Relaxed structures: InP

In InP, every In atom was replaced by B, Al or Ga. Each began in the structure of InP, and the atoms and the lattice relaxed within its symmetry.

InP (P63mc), relaxed in vdW-DF-C09 (SIESTA):
{"group": "P6_3mc", "cell": {"a": 4.182, "c": 6.877}, "sites": [["In", "2b", "1/3", "2/3", 0.0005], ["P", "2b", "1/3", "2/3", 0.3745]]}

BP (P63mc), relaxed in vdW-DF-C09 (SIESTA):
{"group": "P6_3mc", "cell": {"a": 3.212, "c": 5.328}, "sites": [["B", "2b", "1/3", "2/3", 0.0006], ["P", "2b", "1/3", "2/3", 0.3744]]}

AlP (P63mc), relaxed in vdW-DF-C09 (SIESTA):
{"group": "P6_3mc", "cell": {"a": 3.887, "c": 6.396}, "sites": [["Al", "2b", "1/3", "2/3", 0.0004], ["P", "2b", "1/3", "2/3", 0.3746]]}

GaP (P63mc), relaxed in vdW-DF-C09 (SIESTA):
{"group": "P6_3mc", "cell": {"a": 3.869, "c": 6.384}, "sites": [["Ga", "2b", "1/3", "2/3", 0.0007], ["P", "2b", "1/3", "2/3", 0.3743]]}
